Relaxed structures: ErAuSn

One point defect at a time was put into ErAuSn: Au-on-Sn antisite; Er vacancy; Li interstitial. The perfect cell has 24 atoms. Its lattice was held, and the atoms relaxed.

ErAuSn (F-43m), spin-polarized, relaxed in SOGGA (VASP):
{"group": "F-43m", "cell": {"a": 6.631}, "sites": [["Au", "4d", 0.25, 0.25, 0.75], ["Er", "4a", 0, 0, 0], ["Sn", "4b", 0, 0, 0.5]]}

A neutral Er vacancy in ErAuSn (F-43m), 24-atom cell, spin-polarized, relaxed in PBEsol (our DFT code):
{"group": "F-43m", "cell": {"a": 13.322}, "sites": [["Au", "16e", 0.1218, 0.1218, 0.1218], ["Au", "16e", 0.1247, 0.1247, 0.6247], ["Er", "4b", 0, 0, 0.5], ["Er", "24g", 0.0002, 0.25, 0.75], ["Sn", "4c", 0.25, 0.25, 0.25], ["Sn", "4d", 0.25, 0.25, 0.75], ["Sn", "24f", 0, 0, 0.2447]]}

A neutral Er vacancy in ErAuSn (F-43m), 24-atom cell, spin-polarized, relaxed in r2SCAN (VASP):
{"group": "F-43m", "cell": {"a": 13.356}, "sites": [["Au", "16e", 0.1237, 0.1237, 0.1237], ["Au", "16e", 0.1241, 0.1241, 0.6241], ["Er", "4b", 0, 0, 0.5], ["Er", "24g", 0.0008, 0.25, 0.75], ["Sn", "4c", 0.25, 0.25, 0.25], ["Sn", "4d", 0.25, 0.25, 0.75], ["Sn", "24f", 0, 0, 0.2438]]}

A neutral Li interstitial in ErAuSn (F-43m), 24-atom cell, spin-polarized, relaxed in PBEsol (our DFT code):
{"group": "F-43m", "cell": {"a": 13.322}, "sites": [["Au", "4c", 0.25, 0.25, 0.25], ["Au", "4d", 0.25, 0.25, 0.75], ["Au", "24f", 0, 0, 0.2472], ["Er", "16e", 0.1243, 0.1243, 0.6243], ["Er", "16e", 0.1287, 0.1287, 0.1287], ["Li", "4a", 0, 0, 0], ["Sn", "16e", 0.1241, 0.1241, 0.3759], ["Sn", "16e", 0.1258, 0.1258, 0.8742]]}
